Relaxed structures: BaSnO3

In BaSnO3, one Sn atom in 8 was replaced by Fe, Ga or Ge. All runs used one cell of 40 atoms, in which the atoms and the lattice relaxed.

Fe substituting for Sn in BaSnO3 (Pm-3m), 1 in 8, spin-polarized, relaxed in r2SCAN (our DFT code):
{"group": "Pm-3m", "cell": {"a": 8.223}, "sites": [["Ba", "8g", 0.2468, 0.2468, 0.2468], ["Fe", "1a", 0, 0, 0], ["O", "6e", 0, 0, 0.2432], ["O", "6f", 0.2492, 0.5, 0.5], ["O", "12h", 0, 0.2492, 0.5], ["Sn", "1b", 0.5, 0.5, 0.5], ["Sn", "3c", 0, 0.5, 0.5], ["Sn", "3d", 0, 0, 0.5]]}

Fe substituting for Sn in BaSnO3 (Pm-3m), 1 in 8, spin-polarized, relaxed in PBEsol (our DFT code):
{"group": "Pm-3m", "cell": {"a": 8.198}, "sites": [["Ba", "8g", 0.2465, 0.2465, 0.2465], ["Fe", "1a", 0, 0, 0], ["O", "6e", 0, 0, 0.2413], ["O", "6f", 0.2492, 0.5, 0.5], ["O", "12h", 0, 0.2492, 0.5], ["Sn", "1b", 0.5, 0.5, 0.5], ["Sn", "3c", 0, 0.5, 0.5], ["Sn", "3d", 0, 0, 0.5]]}

Fe substituting for Sn in BaSnO3 (Pm-3m), 1 in 8, spin-polarized, relaxed in r2SCAN+rVV10 (our DFT code):
{"group": "Pm-3m", "cell": {"a": 8.197}, "sites": [["Ba", "8g", 0.2469, 0.2469, 0.2469], ["Fe", "1a", 0, 0, 0], ["O", "6e", 0, 0, 0.243], ["O", "6f", 0.2493, 0.5, 0.5], ["O", "12h", 0, 0.2492, 0.5], ["Sn", "1b", 0.5, 0.5, 0.5], ["Sn", "3c", 0, 0.5, 0.5], ["Sn", "3d", 0, 0, 0.5]]}

Ga substituting for Sn in BaSnO3 (Pm-3m), 1 in 8, spin-polarized, relaxed in r2SCAN (our DFT code):
{"group": "Pm-3m", "cell": {"a": 8.238}, "sites": [["Ba", "8g", 0.2464, 0.2464, 0.2464], ["Ga", "1a", 0, 0, 0], ["O", "6e", 0, 0, 0.2474], ["O", "6f", 0.2497, 0.5, 0.5], ["O", "12h", 0, 0.2502, 0.5], ["Sn", "1b", 0.5, 0.5, 0.5], ["Sn", "3c", 0, 0.5, 0.5], ["Sn", "3d", 0, 0, 0.5]]}

Ga substituting for Sn in BaSnO3 (Pm-3m), 1 in 8, spin-polarized, relaxed in PBEsol (our DFT code):
{"group": "Pm-3m", "cell": {"a": 8.218}, "sites": [["Ba", "8g", 0.2463, 0.2463, 0.2463], ["Ga", "1a", 0, 0, 0], ["O", "6e", 0, 0, 0.2469], ["O", "6f", 0.2497, 0.5, 0.5], ["O", "12h", 0, 0.2501, 0.5], ["Sn", "1b", 0.5, 0.5, 0.5], ["Sn", "3c", 0, 0.5, 0.5], ["Sn", "3d", 0, 0, 0.5]]}

Ga substituting for Sn in BaSnO3 (Pm-3m), 1 in 8, spin-polarized, relaxed in r2SCAN+rVV10 (our DFT code):
{"group": "Pm-3m", "cell": {"a": 8.212}, "sites": [["Ba", "8g", 0.2466, 0.2466, 0.2466], ["Ga", "1a", 0, 0, 0], ["O", "6e", 0, 0, 0.2471], ["O", "6f", 0.2497, 0.5, 0.5], ["O", "12h", 0, 0.2501, 0.5], ["Sn", "1b", 0.5, 0.5, 0.5], ["Sn", "3c", 0, 0.5, 0.5], ["Sn", "3d", 0, 0, 0.5]]}

Ge substituting for Sn in BaSnO3 (Pm-3m), 1 in 8, relaxed in r2SCAN (our DFT code):
{"group": "Pm-3m", "cell": {"a": 8.21}, "sites": [["Ba", "8g", 0.2469, 0.2469, 0.2469], ["Ge", "1a", 0, 0, 0], ["O", "6e", 0, 0, 0.2389], ["O", "6f", 0.2491, 0.5, 0.5], ["O", "12h", 0, 0.2487, 0.5], ["Sn", "1b", 0.5, 0.5, 0.5], ["Sn", "3c", 0, 0.5, 0.5], ["Sn", "3d", 0, 0, 0.5]]}

Ge substituting for Sn in BaSnO3 (Pm-3m), 1 in 8, relaxed in PBEsol (our DFT code):
{"group": "Pm-3m", "cell": {"a": 8.191}, "sites": [["Ba", "8g", 0.2469, 0.2469, 0.2469], ["Ge", "1a", 0, 0, 0], ["O", "6e", 0, 0, 0.2391], ["O", "6f", 0.2491, 0.5, 0.5], ["O", "12h", 0, 0.2488, 0.5], ["Sn", "1b", 0.5, 0.5, 0.5], ["Sn", "3c", 0, 0.5, 0.5], ["Sn", "3d", 0, 0, 0.5]]}

Ge substituting for Sn in BaSnO3 (Pm-3m), 1 in 8, relaxed in r2SCAN+rVV10 (our DFT code):
{"group": "Pm-3m", "cell": {"a": 8.185}, "sites": [["Ba", "8g", 0.247, 0.247, 0.247], ["Ge", "1a", 0, 0, 0], ["O", "6e", 0, 0, 0.239], ["O", "6f", 0.2491, 0.5, 0.5], ["O", "12h", 0, 0.2487, 0.5], ["Sn", "1b", 0.5, 0.5, 0.5], ["Sn", "3c", 0, 0.5, 0.5], ["Sn", "3d", 0, 0, 0.5]]}

Ge substituting for Sn in BaSnO3 (Pm-3m), 1 in 8, relaxed in optB88-vdW (CP2K):
{"group": "Pm-3m", "cell": {"a": 8.366}, "sites": [["Ba", "8g", 0.2471, 0.2471, 0.2471], ["Ge", "1a", 0, 0, 0], ["O", "6e", 0, 0, 0.2393], ["O", "6f", 0.2489, 0.5, 0.5], ["O", "12h", 0, 0.2486, 0.5], ["Sn", "1b", 0.5, 0.5, 0.5], ["Sn", "3c", 0, 0.5, 0.5], ["Sn", "3d", 0, 0, 0.5]]}
